Relaxed structures: ZnTe

Biaxial strain was applied to ZnTe in the (111) plane. Positive strain is tensile. The atoms and the rest of the lattice relaxed, so that the only stress is the imposed one.

ZnTe (F-43m), -1% biaxial strain in the (111) plane, relaxed in PBE (VASP):
{"group": "R3m", "cell": {"a": 4.327, "c": 10.767}, "sites": [["Te", "3a", 0, 0, 0.2509], ["Zn", "3a", 0, 0, 0.4991]]}

ZnTe (F-43m), +1% biaxial strain in the (111) plane, relaxed in PBE (VASP):
{"group": "R3m", "cell": {"a": 4.414, "c": 10.643}, "sites": [["Te", "3a", 0, 0, 0.7508], ["Zn", "3a", 0, 0, 0.4992]]}

ZnTe (F-43m), +2% biaxial strain in the (111) plane, relaxed in PBE (VASP):
{"group": "R3m", "cell": {"a": 4.458, "c": 10.586}, "sites": [["Te", "3a", 0, 0, 0.2485], ["Zn", "3a", 0, 0, 0.5015]]}

ZnTe (F-43m), +2% biaxial strain in the (111) plane, other dimensions held, relaxed in PBE (VASP):
{"group": "R3m", "cell": {"a": 4.458, "c": 10.705}, "sites": [["Te", "3a", 0, 0, 0.2491], ["Zn", "3a", 0, 0, 0.5009]]}
